GdBGeO5 (P31)

The starting structure is that of LaBSiO5 (P31), with La replaced by Gd, and Si replaced by Ge.

Method
VASP relaxed the atoms and the lattice in PBE+U, with PBE PAW potentials (B, O, Ge_d, Gd), a 520 eV cutoff, Gaussian smearing of 0.05 eV, U = 6 eV on Gd f and 4×4×3 k-points along the computed cell's own vectors. The spins are collinear and spin–orbit coupling is left out, so no moment has an orbital part. An atom's moment is the part within a sphere round it, so the atoms' moments needn't add up to the cell's. In a test, a search of spin orders like the one below ended with antiparallel spins for three in four known antiferromagnets, and with parallel ones for seven in eight ferromagnets.

Computing times, on virtual CPUs of a shared Intel Xeon server
Method | k-points | Work | Runs | Total CPU time
PBE+U (VASP) | 4×4×3 | 1 cell of 24 atoms, relaxed | 3 | 2.9 h
A total includes any relaxation, mostly from another method's geometry, and further runs for band edges, spin states, other properties or references, whose cells and meshes can differ.

The PBE+U formation energy is against the pure elements, each relaxed by the same method. It includes the fitted corrections of Wang et al. (2021) that the Materials Project uses: −0.687 eV for each O. In a test on known compounds, such values lay typically 0.05 eV per atom from measured enthalpies, and over 0.18 in one case of ten. It doesn't show whether the crystal is stable against other compounds.

Results
Property | Method and value
Net spin moment of the 24-atom cell | PBE+U gives 21.00 μB
Formation energy | PBE+U gives −2.948 eV/atom
Volume | PBE+U gives 11.69 Å³ per atom

In PBE+U the state given has parallel spins, and a gap at the computed k-points. Its spins started with sizes of 7 μB on Gd. The crystal was first relaxed from a start with parallel spins, and one other pattern of signs was then tried at that geometry. The first state is the one given. The other had antiparallel spins that don't cancel, with a net moment of 7.00 μB for this cell, and lay within 1 meV per atom of Gd of it, above or below. So small a difference leaves the true order open. The relaxation kept the symmetry of the atoms and their starting spins. Any distortions of under 0.02 Å were then averaged out.

Structure
The crystal is trigonal, P31 (No. 144), with a = 6.907 Å, c = 6.793 Å. These and the sites are of the conventional cell, and the computed one has 24 atoms.

Element | Site | Position | Spin moment in PBE+U (μB)
B | 3a | 0.2150, 0.5671, 0.1985 | 0.00
O | 3a | 0.4764, 0.1936, 0.1456 | −0.01
O | 3a | 0.1738, 0.0448, 0.5129 | −0.01
O | 3a | 0.1877, 0.3371, 0.1685 | −0.01
O | 3a | 0.5329, 0.0233, 0.8226 | −0.01
O | 3a | 0.3817, 0.7383, 0.0695 | 0.00
Ge | 3a | 0.3254, 0.2362, 0.3277 | 0.00
Gd | 3a | 0.7505, 0.0884, 0.1601 | 6.84